Crystal record: LiS8 (P-1)

This crystal was built from LiO8 (P1) by replacing O by S.

Method
We optimised the atoms and lattice with plane-wave rVV10 in our DFT code, keeping the symmetry. For comparison we relaxed it with r2SCAN+D3(BJ) (our DFT code) and LDA (VASP).

Computing times, on virtual CPUs of a shared AMD EPYC server
Method | k-points | One run
rVV10 (our DFT code) | 6×5×5 | 46 s on 1 CPU
LDA (VASP) | 6×5×5 | not given
r2SCAN+D3(BJ) (our DFT code) | 6×5×5 | 38 s on 1 CPU
HISS (our DFT code) | 6×5×5 | 2.9 min on 2 CPUs
HSE06+D3(BJ) (VASP) | 6×6×6 | not given
One run is the wall time to compute the 9-atom cell from scratch, at fixed geometry with those k-points, plus any analysis of its bands, orbitals and charges, which differs between methods. HSE06+D3(BJ) (VASP) takes its exact exchange from every second k-point along each axis.

The formation energy's elemental references include the S8 molecule. The density of states is a broadened average over interpolated bands, and can be 20% or more from the value at the Fermi level itself. The geometry comes from the rVV10 functional, which tends to make lattice constants too large, by up to about 3%.

Structure
The crystal is triclinic (P-1). Its primitive cell in POSCAR format:
LiS8
1.0
5.1874 -0.2496 0.0461
1.9437 6.2502 0.0244
2.0365 1.5555 5.9071
Li S
1 8
Direct
0.0392 0.0619 0.9711
0.3436 0.338 0.3033
0.3399 0.7914 0.2202
0.341 0.8375 0.7029
0.3415 0.3773 0.8264
0.7374 0.2864 0.2393
0.7368 0.7466 0.1158
0.7348 0.7859 0.639
0.7385 0.3325 0.722

Stability
At 0 K, rVV10 finds almost no stiffness against one strain.

Properties
Formation energy (eV/atom): rVV10 gives −0.287, r2SCAN+D3(BJ) gives −0.227, LDA gives −0.265
Volume per atom (Å³): rVV10 gives 21.53, r2SCAN+D3(BJ) gives 20.91, LDA gives 19.12
Density of states at E_F (states/eV per atom): rVV10 gives 0.27, r2SCAN+D3(BJ) gives 0.23, LDA gives 0.20
Highest phonon at Γ (cm⁻¹): rVV10 gives 665, r2SCAN+D3(BJ) gives 713

It has no band gap in rVV10, and the states at the Fermi level are mainly S p. It has none in HISS or HSE06+D3(BJ) either. BEEF-vdW in the program VASP has no result, as its relaxation didn't settle in 14 steps. The hybrid HSE06+D3(BJ) in our DFT code has no result, as its relaxation didn't settle in 14 steps.